Relaxed structures: CoNi2Si6

The amount of Ge in CoNi2Si6 was varied, by putting it in place of one Si atom (next to 2 Co and 2 Ni) in cells of 36, 18 and 9 atoms. In each cell the atoms and the lattice relaxed.

CoNi2Si6 (Immm), relaxed in r2SCAN (GPAW):
{"group": "Immm", "cell": {"a": 3.786, "b": 5.361, "c": 11.347}, "sites": [["Co", "2a", 0, 0, 0], ["Ni", "4i", 0, 0, 0.3327], ["Si", "4h", 0, 0.2531, 0.5], ["Si", "8l", 0, 0.2489, 0.1651]]}

Ge substituting for Si (next to 2 Co and 2 Ni) in CoNi2Si6 (Immm), 4.17% Ge, relaxed in PBE (VASP):
{"group": "Fmm2", "cell": {"a": 7.651, "b": 22.994, "c": 10.811}, "sites": [["Co", "8c", 0, 0.2495, 0.0001], ["Co", "8d", 0.2468, 0, 0.748], ["Ge", "4a", 0, 0, 0.3759], ["Ni", "8c", 0, 0.0839, 0.0003], ["Ni", "8c", 0, 0.0858, 0.502], ["Ni", "16e", 0.2499, 0.1668, 0.2498], ["Si", "4a", 0, 0, 0.1237], ["Si", "4a", 0, 0, 0.627], ["Si", "4a", 0, 0, 0.874], ["Si", "8b", 0.25, 0.25, 0.1233], ["Si", "8b", 0.25, 0.25, 0.3766], ["Si", "8c", 0, 0.1675, 0.1243], ["Si", "8c", 0, 0.1676, 0.8756], ["Si", "8c", 0, 0.1682, 0.3757], ["Si", "8c", 0, 0.1684, 0.6247], ["Si", "16e", 0.2477, 0.0835, 0.8737], ["Si", "16e", 0.25, 0.0828, 0.1261]]}

Ge substituting for Si (next to 2 Co and 2 Ni) in CoNi2Si6 (Immm), 8.33% Ge, relaxed in PBE (VASP):
18
Lattice="-1.9166 -2.7084 5.7586 1.9166 2.7084 5.7586 -3.8412 5.4223 0" pbc="T T T"
Si 0.014 1.345 1.919
Si -3.837 4.073 1.901
Ni -1.919 2.73 1.962
Ni -0.002 0.001 3.835
Si -1.916 1.363 3.862
Si -1.943 4.064 3.852
Si -0.007 1.347 5.759
Si -3.838 1.387 5.759
Co -5.733 2.692 5.759
Co -1.946 2.693 5.759
Si -3.838 4.049 5.759
Ge 0.001 4.063 5.759
Ni -0.002 0.001 7.682
Si -1.916 1.363 7.656
Si -1.943 4.064 7.665
Si 0.014 1.345 9.598
Ni -1.919 2.73 9.556
Si -3.837 4.073 9.616

Ge substituting for Si (next to 2 Co and 2 Ni) in CoNi2Si6 (Immm), 16.7% Ge, relaxed in PBE (VASP):
9
Lattice="-3.8599 0 0 0 5.4369 0 1.93 -2.7184 -5.7943" pbc="T T T"
Si -1.93 -1.36 -3.856
Si -1.93 1.363 -3.884
Ni 0 0.02 -3.823
Ni -1.93 2.738 -1.971
Si 0 1.358 -1.938
Si 0 4.081 -1.911
Ge -1.93 1.355 0
Si -1.93 4.084 0
Co 0 5.391 0

Ge substituting for Si (next to 2 Co and 2 Ni) in CoNi2Si6 (Immm), 16.7% Ge, relaxed in r2SCAN (GPAW):
9
Lattice="-3.8172 0 0 0 5.4023 0 1.9086 -2.7012 -5.7348" pbc="T T T"
Si -1.909 -1.355 -3.815
Ni 0 0.015 -3.79
Si -1.909 1.356 -3.842
Si 0 1.347 -1.92
Ni -1.909 2.716 -1.945
Si 0 4.057 -1.893
Ge -1.909 1.348 0
Si -1.909 4.058 0
Co 0 5.366 0
